Relaxed structures: Ba2Pt3AuGa4

One point defect at a time was put into Ba2Pt3AuGa4: Pt vacancy (4-fold site); Pt vacancy (5-fold site); Au interstitial. The perfect cell has 30 atoms. Its lattice was held, and the atoms relaxed.

A neutral Pt vacancy (4-fold site) in Ba2Pt3AuGa4 (P-4m2), 30-atom cell, relaxed in r2SCAN:
{"group": "C222", "cell": {"a": 6.459, "b": 19.377, "c": 10.294}, "sites": [["Au", "2b", 0, 0.5, 0], ["Au", "4g", 0, 0.167, 0], ["Ba", "4k", 0.25, 0.25, 0.7417], ["Ba", "8l", 0.2403, 0.0808, 0.2424], ["Ga", "2c", 0, 0.5, 0.5], ["Ga", "2d", 0, 0, 0.5], ["Ga", "4h", 0, 0.163, 0.5], ["Ga", "4h", 0, 0.3375, 0.5], ["Ga", "4k", 0.25, 0.25, 0.1346], ["Ga", "8l", 0.2327, 0.4106, 0.8802], ["Pt", "4g", 0, 0.3228, 0], ["Pt", "4k", 0.25, 0.25, 0.3866], ["Pt", "8l", 0.2483, 0.4181, 0.6261]]}

A neutral Pt vacancy (4-fold site) in Ba2Pt3AuGa4 (P-4m2), 30-atom cell, relaxed in PBEsol:
{"group": "C222", "cell": {"a": 6.389, "b": 19.168, "c": 10.233}, "sites": [["Au", "2b", 0, 0.5, 0], ["Au", "4g", 0, 0.1691, 0], ["Ba", "4k", 0.25, 0.25, 0.7407], ["Ba", "8l", 0.2427, 0.0812, 0.2426], ["Ga", "2c", 0, 0.5, 0.5], ["Ga", "2d", 0, 0, 0.5], ["Ga", "4h", 0, 0.1624, 0.5], ["Ga", "4h", 0, 0.3382, 0.5], ["Ga", "4k", 0.25, 0.25, 0.1379], ["Ga", "8l", 0.2374, 0.4111, 0.8803], ["Pt", "4g", 0, 0.3236, 0], ["Pt", "4k", 0.25, 0.25, 0.3879], ["Pt", "8l", 0.2495, 0.4187, 0.6282]]}

A neutral Pt vacancy (5-fold site) in Ba2Pt3AuGa4 (P-4m2), 30-atom cell, relaxed in r2SCAN:
29
Lattice="4.5672 4.5672 0 -9.1344 4.5672 0 0 0 10.294" pbc="T T T"
Au -2.343 2.133 0.058
Au 2.343 2.435 0.058
Pt 4.443 4.517 0.078
Pt 0.124 4.617 0.078
Ga -2.196 4.494 1.197
Ga -6.939 4.64 1.197
Ga 2.284 4.567 1.546
Ba -4.693 2.423 2.428
Ba -4.442 6.712 2.428
Ba 0 2.284 2.77
Pt -6.86 4.577 3.831
Pt -2.274 4.557 3.831
Pt 2.284 4.567 4.096
Ga -2.6 2.357 4.988
Ga -0.076 4.878 4.994
Ga -6.535 6.777 4.988
Ga -4.491 8.823 4.994
Ga -4.567 4.567 5.131
Ga -2.284 6.851 5.117
Pt -4.652 2.362 6.482
Pt -4.483 6.772 6.482
Ba 2.284 4.567 7.619
Ba -2.207 4.488 7.746
Ba -6.928 4.647 7.746
Ga -4.562 2.294 9.009
Ga -4.573 6.841 9.009
Ga 0 2.284 9.353
Pt -4.567 4.567 10.245
Au -2.284 6.851 10.208

A neutral Pt vacancy (5-fold site) in Ba2Pt3AuGa4 (P-4m2), 30-atom cell, relaxed in PBEsol:
29
Lattice="4.518 4.518 0 -9.0359 4.518 0 0 0 10.2334" pbc="T T T"
Au -2.311 2.112 0.055
Au 2.311 2.406 0.055
Pt 4.393 4.477 0.068
Pt 0.125 4.559 0.068
Ga -2.181 4.452 1.195
Ga -6.855 4.584 1.195
Ga 2.259 4.518 1.548
Ba -4.625 2.378 2.434
Ba -4.411 6.658 2.434
Ba 0 2.259 2.713
Pt -6.778 4.519 3.786
Pt -2.258 4.517 3.786
Pt 2.259 4.518 4.073
Ga -2.511 2.337 4.986
Ga -0.08 4.763 4.992
Ga -6.525 6.699 4.986
Ga -4.438 8.791 4.992
Ga -4.518 4.518 5.097
Ga -2.259 6.777 5.087
Pt -4.59 2.324 6.434
Pt -4.446 6.712 6.434
Ba 2.259 4.518 7.575
Ba -2.204 4.456 7.708
Ba -6.832 4.58 7.708
Ga -4.512 2.261 8.946
Ga -4.524 6.775 8.946
Ga 0 2.259 9.23
Pt -4.518 4.518 10.195
Au -2.259 6.777 10.167

A neutral Au interstitial in Ba2Pt3AuGa4 (P-4m2), 30-atom cell, relaxed in r2SCAN:
31
Lattice="4.5672 4.5672 0 -9.1344 4.5672 0 0 0 10.294" pbc="T T T"
Au -2.377 6.759 0.079
Ga 2.324 4.621 0.464
Ga -6.764 4.53 1.211
Ga -2.158 4.602 1.446
Ba -4.755 6.931 2.528
Ba -0.332 1.688 2.611
Ba -4.617 2.503 2.59
Au 1.046 4.311 2.583
Pt -6.809 4.501 3.763
Pt -2.353 4.603 3.918
Pt 2.596 4.509 4.664
Ga -0.098 4.447 5.089
Ga -2.377 6.855 5.147
Ga -4.601 4.58 5.181
Ga -6.866 6.584 5.25
Ga -2.378 2.411 5.259
Ga -4.201 8.95 5.378
Pt -0.073 2.137 6.317
Pt -0.103 6.788 6.332
Pt -4.608 6.751 6.534
Ba 2.142 4.435 7.61
Ba -2.358 4.612 7.702
Ba -6.713 4.413 7.859
Ga -0.201 2.168 8.838
Ga -0.042 6.652 9.011
Ga -4.721 6.777 9.092
Pt -4.388 9.039 10.138
Au 1.97 2.161 10.245
Au -2.398 2.535 10.22
Pt -0.111 4.361 10.217
Pt -4.467 4.505 10.284

A neutral Au interstitial in Ba2Pt3AuGa4 (P-4m2), 30-atom cell, relaxed in PBEsol:
31
Lattice="4.518 4.518 0 -9.0359 4.518 0 0 0 10.2334" pbc="T T T"
Au -2.332 6.665 0.067
Ga 2.274 4.558 0.551
Ga -6.677 4.473 1.184
Ga -2.075 4.544 1.465
Ba -4.691 6.838 2.505
Ba -0.304 1.605 2.61
Ba -4.543 2.551 2.576
Au 0.799 4.287 2.577
Pt -6.729 4.443 3.728
Pt -2.284 4.562 3.905
Pt 2.515 4.447 4.566
Ga -0.078 4.418 5.115
Ga -4.537 4.543 5.149
Ga -2.354 6.787 5.121
Ga -2.349 2.374 5.22
Ga -6.769 6.513 5.206
Ga -4.186 8.828 5.327
Pt -0.057 2.103 6.26
Pt -0.1 6.731 6.31
Pt -4.554 6.674 6.536
Ba 2.154 4.387 7.577
Ba -2.334 4.566 7.647
Ba -6.655 4.37 7.809
Ga -0.194 2.161 8.749
Ga -0.022 6.607 8.916
Ga -4.681 6.691 9.067
Pt -8.879 4.441 10.082
Pt -0.12 4.352 10.102
Au 1.927 2.147 10.198
Au -2.338 2.482 10.176
Pt -4.376 4.43 10.216
